Relaxed structures: Rb2CuTaSe4

Films of Rb2CuTaSe4 with (010) faces were cut to different thicknesses. Each has the bulk's composition, and bare surfaces. The in-plane lattice was held at the bulk's, and all atoms relaxed.

Rb2CuTaSe4 (Fddd), relaxed in HSE06:
{"group": "Fddd", "origin": 2, "cell": {"a": 5.808, "b": 14.255, "c": 25.052}, "sites": [["Cu", "8b", 0.125, 0.125, 0.625], ["Rb", "16g", 0.125, 0.125, 0.3038], ["Se", "32h", 0.1152, 0.2774, 0.43], ["Ta", "8a", 0.125, 0.125, 0.125]]}

Rb2CuTaSe4 (Fddd), relaxed in PBEsol:
{"group": "Fddd", "origin": 2, "cell": {"a": 5.7, "b": 13.832, "c": 24.425}, "sites": [["Cu", "8b", 0.125, 0.125, 0.625], ["Rb", "16g", 0.125, 0.125, 0.3044], ["Se", "32h", 0.1219, 0.2749, 0.4313], ["Ta", "8a", 0.125, 0.125, 0.125]]}

Rb2CuTaSe4 (Fddd), relaxed in r2SCAN:
{"group": "Fddd", "origin": 2, "cell": {"a": 5.76, "b": 14.094, "c": 24.866}, "sites": [["Cu", "8b", 0.125, 0.125, 0.625], ["Rb", "16g", 0.125, 0.125, 0.304], ["Se", "32h", 0.1191, 0.2764, 0.4304], ["Ta", "8a", 0.125, 0.125, 0.125]]}

The (010) surface of Rb2CuTaSe4 (Fddd), 6.9 Å film, relaxed in HSE06:
16
Lattice="5.8098 0 0 -2.9048 12.5241 0 0 0 19.2288" pbc="T T F"
Se 2.941 4.886 6.879
Se -0.035 7.638 6.879
Rb 4.543 2.12 7.967
Rb -1.638 10.404 7.967
Ta -1.452 6.262 8.218
Cu 1.453 6.262 8.254
Se 1.535 1.347 9.544
Se 1.371 11.177 9.544
Se -0.082 4.915 9.685
Se 2.988 7.609 9.685
Cu 0 0 10.974
Ta 2.905 0 11.011
Rb 2.72 4.142 11.262
Rb 0.186 8.382 11.262
Se 4.322 1.376 12.35
Se -1.416 11.148 12.35

The (010) surface of Rb2CuTaSe4 (Fddd), 6.9 Å film, relaxed in PBEsol:
16
Lattice="5.6997 0 0 -2.8498 12.2125 0 0 0 19.2288" pbc="T T F"
Se 2.835 4.745 6.892
Se 0.016 7.468 6.892
Rb 4.425 2.032 7.971
Rb -1.574 10.181 7.971
Ta -1.424 6.106 8.228
Cu 1.425 6.106 8.292
Se 1.478 1.354 9.541
Se 1.372 10.859 9.541
Se -0.053 4.752 9.688
Se 2.903 7.46 9.688
Cu 0 0 10.936
Ta 2.85 0 11.001
Rb 2.701 4.075 11.257
Rb 0.15 8.138 11.257
Se 4.29 1.362 12.337
Se -1.44 10.851 12.337

The (010) surface of Rb2CuTaSe4 (Fddd), 6.9 Å film, relaxed in r2SCAN:
16
Lattice="5.76 0 0 -2.8799 12.4341 0 0 0 19.2288" pbc="T T F"
Se 2.882 4.844 6.876
Se -0.001 7.59 6.876
Rb 4.49 2.084 7.951
Rb -1.609 10.35 7.951
Ta -1.44 6.217 8.208
Cu 1.44 6.217 8.267
Se 1.509 1.35 9.551
Se 1.372 11.084 9.551
Se -0.068 4.867 9.678
Se 2.949 7.567 9.678
Cu 0 0 10.961
Ta 2.88 0 11.021
Rb 2.711 4.133 11.278
Rb 0.17 8.302 11.278
Se 4.319 1.373 12.353
Se -1.438 11.061 12.353

The (010) surface of Rb2CuTaSe4 (Fddd), 10.4 Å film, relaxed in HSE06:
24
Lattice="5.8098 0 0 -2.9048 12.5241 0 0 0 22.6871" pbc="T T F"
Se 2.965 4.841 6.506
Se -0.069 7.679 6.502
Cu 1.449 6.263 7.822
Ta 4.354 6.262 7.834
Rb 4.447 2.154 8.011
Rb -1.533 10.371 8.014
Se -0.045 4.922 9.281
Se 2.945 7.604 9.28
Se 1.513 1.362 9.936
Se 1.393 11.162 9.936
Cu 0.001 0.001 11.344
Ta 2.905 0 11.344
Rb 2.905 4.637 11.344
Rb 0.001 7.886 11.344
Se 4.298 1.362 12.751
Se -1.392 11.163 12.751
Se 0.046 4.922 13.406
Se 2.866 7.604 13.408
Rb 1.364 2.154 14.677
Rb 1.535 10.371 14.673
Cu -1.448 6.263 14.865
Ta 1.457 6.262 14.853
Se 2.845 4.841 16.181
Se 0.07 7.679 16.185

The (010) surface of Rb2CuTaSe4 (Fddd), 10.4 Å film, relaxed in PBEsol:
24
Lattice="5.6997 0 0 -2.8498 12.2125 0 0 0 22.6871" pbc="T T F"
Se 2.861 4.703 6.6
Se -0.013 7.509 6.599
Cu 1.424 6.106 7.943
Ta 4.274 6.106 7.928
Rb 4.343 2.059 8.069
Rb -1.49 10.153 8.07
Se -0.013 4.761 9.369
Se 2.862 7.452 9.369
Se 1.446 1.364 9.945
Se 1.405 10.85 9.944
Cu 0.001 0 11.344
Ta 2.85 0 11.344
Rb 2.85 4.502 11.344
Rb 0.001 7.711 11.344
Se 4.255 1.364 12.742
Se -1.403 10.85 12.743
Se 0.014 4.761 13.318
Se 2.839 7.452 13.319
Rb 1.358 2.059 14.618
Rb 1.491 10.153 14.617
Cu -1.423 6.106 14.744
Ta 1.427 6.106 14.759
Se 2.84 4.703 16.088
Se 0.015 7.509 16.088

The (010) surface of Rb2CuTaSe4 (Fddd), 10.4 Å film, relaxed in r2SCAN:
24
Lattice="5.76 0 0 -2.8799 12.4341 0 0 0 22.6871" pbc="T T F"
Se 2.907 4.8 6.539
Se -0.032 7.63 6.535
Cu 1.438 6.218 7.871
Ta 4.318 6.216 7.861
Rb 4.406 2.11 8.016
Rb -1.52 10.324 8.019
Se -0.029 4.874 9.31
Se 2.906 7.562 9.308
Se 1.479 1.365 9.938
Se 1.403 11.071 9.939
Cu 0.001 0.001 11.344
Ta 2.881 0.001 11.344
Rb 2.881 4.582 11.344
Rb 0.001 7.852 11.344
Se 4.282 1.365 12.749
Se -1.402 11.071 12.748
Se 0.03 4.874 13.377
Se 2.855 7.562 13.379
Rb 1.355 2.11 14.671
Rb 1.521 10.324 14.668
Cu -1.437 6.218 14.816
Ta 1.443 6.216 14.826
Se 2.854 4.8 16.148
Se 0.033 7.63 16.152

The (010) surface of Rb2CuTaSe4 (Fddd), 13.8 Å film, relaxed in HSE06:
32
Lattice="5.8098 0 0 -2.9048 12.5241 0 0 0 26.1454" pbc="T T F"
Se 2.951 4.868 6.615
Se -0.055 7.65 6.609
Rb 4.508 2.157 7.904
Rb -1.592 10.368 7.906
Cu 1.448 6.262 7.967
Ta 4.353 6.262 7.954
Se -0.063 4.915 9.409
Se 2.959 7.613 9.405
Se 1.525 1.365 9.645
Se 1.389 11.165 9.642
Cu 0.005 0.002 11.048
Ta 2.91 0.002 11.057
Rb 2.839 4.54 11.365
Rb 0.06 7.983 11.367
Se 4.31 1.381 12.437
Se -1.396 11.145 12.435
Se 0.049 4.881 13.709
Se 2.85 7.641 13.71
Rb 1.52 1.722 14.781
Rb 1.394 10.803 14.779
Ta 1.449 6.26 15.089
Cu 4.354 6.26 15.098
Se 2.833 4.897 16.501
Se 0.065 7.621 16.503
Se 4.421 1.347 16.736
Se -1.505 11.173 16.74
Ta 0.006 0.001 18.191
Cu 2.911 0 18.179
Rb -0.149 4.106 18.242
Rb 3.046 8.419 18.239
Se 1.408 1.394 19.53
Se 1.509 11.136 19.536

The (010) surface of Rb2CuTaSe4 (Fddd), 13.8 Å film, relaxed in PBEsol:
32
Lattice="5.6997 0 0 -2.8498 12.2125 0 0 0 26.1454" pbc="T T F"
Se -0.001 7.479 6.747
Se 2.846 4.73 6.751
Rb 4.392 2.065 8.013
Rb -1.534 10.149 8.016
Cu 1.423 6.107 8.129
Ta 4.272 6.106 8.089
Se -0.031 4.752 9.536
Se 2.877 7.463 9.534
Se 1.462 1.371 9.727
Se 1.393 10.845 9.727
Cu 0.003 0.001 11.109
Ta 2.853 0.001 11.131
Rb 2.801 4.431 11.431
Rb 0.046 7.781 11.432
Se 4.271 1.374 12.505
Se -1.416 10.84 12.504
Se 0.005 4.733 13.64
Se 2.842 7.479 13.641
Rb 1.475 1.675 14.714
Rb 1.38 10.538 14.713
Ta 1.424 6.105 15.015
Cu 4.273 6.105 15.036
Se 2.814 4.736 16.418
Se 0.033 7.474 16.419
Se 4.307 1.354 16.609
Se -1.45 10.856 16.612
Cu 2.854 0 18.017
Ta 0.004 0.001 18.056
Rb -0.116 4.042 18.132
Rb 2.96 8.17 18.13
Se 1.43 1.377 19.395
Se 1.428 10.84 19.399

The (010) surface of Rb2CuTaSe4 (Fddd), 13.8 Å film, relaxed in r2SCAN:
32
Lattice="5.76 0 0 -2.8799 12.4341 0 0 0 26.1454" pbc="T T F"
Se 2.89 4.826 6.663
Se -0.022 7.6 6.655
Rb 4.46 2.118 7.925
Rb -1.564 10.318 7.931
Cu 1.435 6.218 8.03
Ta 4.315 6.216 7.996
Se 2.919 7.572 9.447
Se -0.048 4.867 9.452
Se 1.497 1.371 9.681
Se 1.394 11.071 9.678
Cu 0.005 0.003 11.071
Ta 2.885 0.002 11.092
Rb 2.824 4.504 11.397
Rb 0.05 7.93 11.398
Se 4.302 1.378 12.469
Se -1.412 11.058 12.466
Se 0.02 4.84 13.677
Se 2.854 7.593 13.679
Rb 1.497 1.714 14.749
Rb 1.391 10.721 14.748
Ta 1.436 6.215 15.054
Cu 4.316 6.215 15.075
Se 2.825 4.847 16.465
Se 0.047 7.58 16.468
Se 4.37 1.35 16.693
Se -1.478 11.079 16.698
Ta 0.007 0.001 18.15
Cu 2.887 -0.001 18.116
Rb -0.139 4.099 18.22
Rb 3.005 8.333 18.215
Se 1.432 1.391 19.482
Se 1.463 11.051 19.49

The (010) surface of Rb2CuTaSe4 (Fddd), 17.3 Å film, relaxed in HSE06:
40
Lattice="5.8098 0 0 -2.9048 12.5241 0 0 0 29.6037" pbc="T T F"
Se 2.962 4.851 6.484
Se -0.059 7.671 6.482
Cu 1.451 6.262 7.814
Ta 4.356 6.262 7.815
Rb 4.487 2.147 7.889
Rb -1.576 10.377 7.891
Se -0.05 4.921 9.265
Se 2.954 7.604 9.264
Se 1.518 1.359 9.722
Se 1.391 11.166 9.721
Cu 0.002 0.001 11.135
Ta 2.907 0 11.137
Rb 2.869 4.552 11.245
Rb 0.036 7.972 11.245
Se 4.301 1.373 12.53
Se -1.393 11.151 12.529
Se 0.056 4.876 13.424
Se 2.851 7.649 13.424
Rb 1.453 1.812 14.802
Cu -1.452 6.263 14.802
Ta 1.453 6.263 14.802
Rb 1.453 10.712 14.802
Se 2.851 4.876 16.18
Se 0.056 7.649 16.18
Se 4.415 1.373 17.074
Se -1.51 11.151 17.075
Rb 0.038 4.552 18.359
Rb 2.871 7.972 18.359
Ta 0 0.001 18.466
Cu 2.905 0.001 18.468
Se 1.388 1.359 19.882
Se 1.516 11.166 19.882
Se 2.957 4.921 20.338
Se -0.047 7.604 20.34
Rb 4.23 2.147 21.714
Rb -1.327 10.377 21.713
Ta -1.45 6.262 21.789
Cu 1.455 6.262 21.79
Se -0.055 4.851 23.12
Se 2.966 7.671 23.122

The (010) surface of Rb2CuTaSe4 (Fddd), 17.3 Å film, relaxed in PBEsol:
40
Lattice="5.6997 0 0 -2.8498 12.2125 0 0 0 29.6037" pbc="T T F"
Se 2.857 4.713 6.663
Se -0.006 7.499 6.663
Rb 4.368 2.053 8.044
Ta -1.424 6.106 7.995
Cu 1.425 6.106 8.02
Rb -1.516 10.159 8.045
Se -0.019 4.758 9.439
Se 2.87 7.455 9.438
Se 1.453 1.362 9.838
Se 1.399 10.851 9.838
Cu 0.001 0 11.237
Ta 2.851 0 11.245
Rb 2.824 4.436 11.352
Rb 0.027 7.777 11.352
Se 4.26 1.37 12.631
Se -1.409 10.843 12.631
Se 0.016 4.722 13.428
Se 2.835 7.491 13.428
Rb 1.426 1.742 14.802
Cu -1.424 6.107 14.802
Ta 1.426 6.107 14.802
Rb 1.426 10.471 14.802
Se 2.835 4.722 16.175
Se 0.016 7.491 16.175
Se 4.291 1.37 16.972
Se -1.439 10.843 16.972
Rb 0.027 4.436 18.252
Rb 2.825 7.777 18.252
Ta 0.001 0 18.358
Cu 2.851 0 18.367
Se 1.399 1.362 19.765
Se 1.452 10.851 19.765
Se 2.871 4.758 20.165
Se -0.019 7.455 20.165
Rb 4.184 2.053 21.559
Ta -1.424 6.106 21.609
Cu 1.426 6.106 21.584
Rb -1.332 10.159 21.559
Se -0.006 4.713 22.941
Se 2.858 7.499 22.941

The (010) surface of Rb2CuTaSe4 (Fddd), 17.3 Å film, relaxed in r2SCAN:
40
Lattice="5.76 0 0 -2.8799 12.4341 0 0 0 29.6037" pbc="T T F"
Se 2.904 4.811 6.535
Se -0.025 7.621 6.534
Rb 4.433 2.105 7.925
Ta -1.44 6.217 7.862
Cu 1.44 6.217 7.881
Rb -1.548 10.33 7.926
Se -0.034 4.872 9.314
Se 2.914 7.563 9.313
Se 1.486 1.362 9.765
Se 1.398 11.073 9.765
Cu 0.002 0.001 11.171
Ta 2.882 0 11.18
Rb 2.851 4.511 11.282
Rb 0.029 7.923 11.282
Se 4.29 1.372 12.57
Se -1.406 11.063 12.57
Se 0.032 4.831 13.425
Se 2.849 7.604 13.425
Rb 1.441 1.785 14.802
Cu -1.439 6.218 14.802
Ta 1.441 6.217 14.802
Rb 1.441 10.649 14.802
Se 2.849 4.831 16.179
Se 0.033 7.604 16.179
Se 4.352 1.372 17.034
Se -1.472 11.063 17.034
Rb 0.03 4.511 18.322
Rb 2.852 7.923 18.322
Ta 0 0 18.424
Cu 2.88 0.001 18.433
Se 1.396 1.362 19.838
Se 1.484 11.073 19.839
Se 2.916 4.872 20.29
Se -0.032 7.563 20.291
Rb 4.208 2.105 21.678
Ta -1.438 6.217 21.742
Cu 1.442 6.217 21.722
Rb -1.33 10.33 21.677
Se -0.022 4.811 23.068
Se 2.907 7.621 23.07
